Relaxed structures: Ti4AuC2As

A uniaxial stress strained Ti4AuC2As along [11-20]. Positive strain is tensile. Indices refer to the conventional cell of the ordered crystal (P-6m2). The atoms and the rest of the lattice relaxed, so that the only stress is the imposed one.

Ti4AuC2As (P-6m2), relaxed in SOGGA11 (VASP):
{"group": "P-6m2", "cell": {"a": 3.157, "c": 12.946}, "sites": [["As", "1b", 0, 0, 0.5], ["Au", "1e", "2/3", "1/3", 0], ["C", "2h", "1/3", "2/3", 0.2602], ["Ti", "2g", 0, 0, 0.171], ["Ti", "2i", "2/3", "1/3", 0.3507]]}

Ti4AuC2As (P-6m2), +1.5% uniaxial strain along [11-20], relaxed in r2SCAN (VASP):
{"group": "Amm2", "cell": {"a": 12.726, "b": 3.184, "c": 5.403}, "sites": [["As", "2b", 0.5, 0, 0.3366], ["Au", "2a", 0, 0, 0.9925], ["C", "4c", 0.2612, 0, 0.6674], ["Ti", "4c", 0.1718, 0, 0.3342], ["Ti", "4c", 0.3522, 0, 0.0004]]}

Ti4AuC2As (P-6m2), +1.5% uniaxial strain along [11-20], relaxed in PBEsol (VASP):
{"group": "Amm2", "cell": {"a": 12.812, "b": 3.131, "c": 5.289}, "sites": [["As", "2b", 0.5, 0, 0.339], ["Au", "2a", 0, 0, 0.9899], ["C", "4c", 0.2597, 0, 0.6678], ["Ti", "4c", 0.1715, 0, 0.3334], ["Ti", "4c", 0.3497, 0, 0.001]]}

Ti4AuC2As (P-6m2), +3% uniaxial strain along [11-20], relaxed in r2SCAN (VASP):
{"group": "Amm2", "cell": {"a": 12.679, "b": 3.231, "c": 5.373}, "sites": [["As", "2b", 0.5, 0, 0.3398], ["Au", "2a", 0, 0, 0.985], ["C", "4c", 0.2612, 0, 0.6681], ["Ti", "4c", 0.1715, 0, 0.3351], ["Ti", "4c", 0.3522, 0, 0.0011]]}

Ti4AuC2As (P-6m2), +3% uniaxial strain along [11-20], relaxed in PBEsol (VASP):
{"group": "Amm2", "cell": {"a": 12.769, "b": 3.178, "c": 5.257}, "sites": [["As", "2b", 0.5, 0, 0.3433], ["Au", "2a", 0, 0, 0.9822], ["C", "4c", 0.2596, 0, 0.6685], ["Ti", "4c", 0.1714, 0, 0.3335], ["Ti", "4c", 0.3496, 0, 0.0019]]}

Ti4AuC2As (P-6m2), +3% uniaxial strain along [11-20], relaxed in SOGGA11 (VASP):
{"group": "Amm2", "cell": {"a": 12.872, "b": 3.252, "c": 5.395}, "sites": [["As", "2b", 0.5, 0, 0.3403], ["Au", "2a", 0, 0, 0.9856], ["C", "4c", 0.26, 0, 0.6681], ["Ti", "4c", 0.1705, 0, 0.3351], ["Ti", "4c", 0.3505, 0, 0.0005]]}

Ti4AuC2As (P-6m2), +4.5% uniaxial strain along [11-20], relaxed in r2SCAN (VASP):
{"group": "Amm2", "cell": {"a": 12.632, "b": 3.278, "c": 5.346}, "sites": [["As", "2b", 0.5, 0, 0.3428], ["Au", "2a", 0, 0, 0.9789], ["C", "4c", 0.261, 0, 0.6686], ["Ti", "4c", 0.1712, 0, 0.3358], ["Ti", "4c", 0.3521, 0, 0.0015]]}

Ti4AuC2As (P-6m2), +4.5% uniaxial strain along [11-20], relaxed in PBEsol (VASP):
{"group": "Amm2", "cell": {"a": 12.724, "b": 3.224, "c": 5.227}, "sites": [["As", "2b", 0.5, 0, 0.3474], ["Au", "2a", 0, 0, 0.9744], ["C", "4c", 0.2595, 0, 0.6691], ["Ti", "4c", 0.1711, 0, 0.3336], ["Ti", "4c", 0.3495, 0, 0.003]]}

Ti4AuC2As (P-6m2), +4.5% uniaxial strain along [11-20], relaxed in SOGGA11 (VASP):
{"group": "Amm2", "cell": {"a": 12.832, "b": 3.299, "c": 5.362}, "sites": [["As", "2b", 0.5, 0, 0.3438], ["Au", "2a", 0, 0, 0.9793], ["C", "4c", 0.2598, 0, 0.6685], ["Ti", "4c", 0.1701, 0, 0.3357], ["Ti", "4c", 0.3503, 0, 0.0008]]}

Ti4AuC2As (P-6m2), +4.5% uniaxial strain along [11-20], other dimensions held, relaxed in r2SCAN (VASP):
{"group": "Amm2", "cell": {"a": 12.779, "b": 3.278, "c": 5.433}, "sites": [["As", "2b", 0.5, 0, 0.3393], ["Au", "2a", 0, 0, 0.9855], ["C", "4c", 0.2617, 0, 0.6681], ["Ti", "4c", 0.1728, 0, 0.3356], ["Ti", "4c", 0.3524, 0, 0.0006]]}

Ti4AuC2As (P-6m2), +4.5% uniaxial strain along [11-20], other dimensions held, relaxed in PBEsol (VASP):
{"group": "Amm2", "cell": {"a": 12.835, "b": 3.224, "c": 5.344}, "sites": [["As", "2b", 0.5, 0, 0.3419], ["Au", "2a", 0, 0, 0.9841], ["C", "4c", 0.2601, 0, 0.6684], ["Ti", "4c", 0.1725, 0, 0.334], ["Ti", "4c", 0.3495, 0, 0.0013]]}

Ti4AuC2As (P-6m2), +4.5% uniaxial strain along [11-20], other dimensions held, relaxed in SOGGA11 (VASP):
{"group": "Amm2", "cell": {"a": 12.946, "b": 3.299, "c": 5.469}, "sites": [["As", "2b", 0.5, 0, 0.3394], ["Au", "2a", 0, 0, 0.9865], ["C", "4c", 0.2608, 0, 0.668], ["Ti", "4c", 0.1718, 0, 0.3356], ["Ti", "4c", 0.351, 0, 0.0001]]}
